Relaxed structures: Bi3Se4

In Bi3Se4, one Bi atom in 12 (site 2 of 2) was replaced by Ge or Sn. All runs used one cell of 28 atoms, in which the atoms and the lattice relaxed.

Bi3Se4 (R-3m), relaxed in r2SCAN+D3(BJ):
{"group": "R-3m", "cell": {"a": 4.316, "c": 37.951}, "sites": [["Bi", "3a", 0, 0, 0], ["Bi", "6c", 0, 0, 0.4279], ["Se", "6c", 0, 0, 0.1308], ["Se", "6c", 0, 0, 0.2906]]}

Bi3Se4 (R-3m), relaxed in rVV10:
{"group": "R-3m", "cell": {"a": 4.393, "c": 38.101}, "sites": [["Bi", "3a", 0, 0, 0], ["Bi", "6c", 0, 0, 0.4298], ["Se", "6c", 0, 0, 0.1337], ["Se", "6c", 0, 0, 0.2897]]}

Bi3Se4 (R-3m), relaxed in HSE06+D3(BJ):
{"group": "R-3m", "cell": {"a": 4.279, "c": 36.27}, "sites": [["Bi", "3a", 0, 0, 0], ["Bi", "6c", 0, 0, 0.4292], ["Se", "6c", 0, 0, 0.1337], ["Se", "6c", 0, 0, 0.2897]]}

Ge substituting for Bi (site 2 of 2) in Bi3Se4 (R-3m), 1 in 12, relaxed in r2SCAN+D3(BJ):
{"group": "R3m", "cell": {"a": 8.485, "c": 38.883}, "sites": [["Bi", "3a", 0, 0, 0.4983], ["Bi", "3a", 0, 0, 0.9276], ["Bi", "9b", 0.1672, 0.3344, 0.2614], ["Bi", "9b", 0.1673, 0.3346, 0.8328], ["Bi", "9b", 0.1674, 0.3348, 0.4042], ["Ge", "3a", 0, 0, 0.071], ["Se", "3a", 0, 0, 0.2097], ["Se", "3a", 0, 0, 0.3683], ["Se", "3a", 0, 0, 0.6319], ["Se", "3a", 0, 0, 0.7904], ["Se", "9b", 0.0002, 0.5001, 0.6313], ["Se", "9b", 0.1675, 0.335, 0.5433], ["Se", "9b", 0.168, 0.336, 0.1244], ["Se", "9b", 0.176, 0.352, 0.7036]]}

Ge substituting for Bi (site 2 of 2) in Bi3Se4 (R-3m), 1 in 12, relaxed in rVV10:
{"group": "R3m", "cell": {"a": 8.65, "c": 38.846}, "sites": [["Bi", "3a", 0, 0, 0.498], ["Bi", "3a", 0, 0, 0.9293], ["Bi", "9b", 0.1673, 0.3345, 0.8329], ["Bi", "9b", 0.1673, 0.3345, 0.2632], ["Bi", "9b", 0.1675, 0.335, 0.4025], ["Ge", "3a", 0, 0, 0.0695], ["Se", "3a", 0, 0, 0.2106], ["Se", "3a", 0, 0, 0.3656], ["Se", "3a", 0, 0, 0.6346], ["Se", "3a", 0, 0, 0.7895], ["Se", "9b", 0.0008, 0.5004, 0.6341], ["Se", "9b", 0.1668, 0.3335, 0.1233], ["Se", "9b", 0.1668, 0.3335, 0.544], ["Se", "9b", 0.175, 0.3499, 0.7009]]}

Sn substituting for Bi (site 2 of 2) in Bi3Se4 (R-3m), 1 in 12, relaxed in r2SCAN+D3(BJ):
{"group": "R3m", "cell": {"a": 8.539, "c": 38.749}, "sites": [["Bi", "3a", 0, 0, 0.0719], ["Bi", "3a", 0, 0, 0.5007], ["Bi", "9b", 0.0002, 0.5001, 0.5001], ["Bi", "9b", 0.0004, 0.5002, 0.0722], ["Bi", "9b", 0.0031, 0.5015, 0.9291], ["Se", "3a", 0, 0, 0.2093], ["Se", "3a", 0, 0, 0.3692], ["Se", "3a", 0, 0, 0.6312], ["Se", "3a", 0, 0, 0.7905], ["Se", "9b", 0.0002, 0.5001, 0.6313], ["Se", "9b", 0.0007, 0.5003, 0.3689], ["Se", "9b", 0.0031, 0.5015, 0.7899], ["Se", "9b", 0.0039, 0.5019, 0.2083], ["Sn", "3a", 0, 0, 0.9275]]}

Sn substituting for Bi (site 2 of 2) in Bi3Se4 (R-3m), 1 in 12, relaxed in rVV10:
{"group": "R3m", "cell": {"a": 8.703, "c": 38.769}, "sites": [["Bi", "3a", 0, 0, 0.4993], ["Bi", "3a", 0, 0, 0.9299], ["Bi", "9b", 0.1667, 0.3335, 0.8332], ["Bi", "9b", 0.1669, 0.3337, 0.2629], ["Bi", "9b", 0.1682, 0.3364, 0.4025], ["Se", "3a", 0, 0, 0.2104], ["Se", "3a", 0, 0, 0.3661], ["Se", "3a", 0, 0, 0.6334], ["Se", "3a", 0, 0, 0.7898], ["Se", "9b", 0.001, 0.5005, 0.3658], ["Se", "9b", 0.1668, 0.3335, 0.9672], ["Se", "9b", 0.1679, 0.3358, 0.5443], ["Se", "9b", 0.1683, 0.3367, 0.1242], ["Sn", "3a", 0, 0, 0.0706]]}

Sn substituting for Bi (site 2 of 2) in Bi3Se4 (R-3m), 1 in 12, relaxed in HSE06+D3(BJ):
{"group": "R3m", "cell": {"a": 8.456, "c": 37.203}, "sites": [["Bi", "3a", 0, 0, 0.4993], ["Bi", "3a", 0, 0, 0.9295], ["Bi", "9b", 0.1669, 0.3337, 0.8332], ["Bi", "9b", 0.167, 0.3341, 0.2623], ["Bi", "9b", 0.1682, 0.3363, 0.4031], ["Se", "3a", 0, 0, 0.2104], ["Se", "3a", 0, 0, 0.3662], ["Se", "3a", 0, 0, 0.6335], ["Se", "3a", 0, 0, 0.7898], ["Se", "9b", 0.0001, 0.5001, 0.366], ["Se", "9b", 0.167, 0.3341, 0.9671], ["Se", "9b", 0.1681, 0.3362, 0.5443], ["Se", "9b", 0.1682, 0.3364, 0.1239], ["Sn", "3a", 0, 0, 0.0715]]}
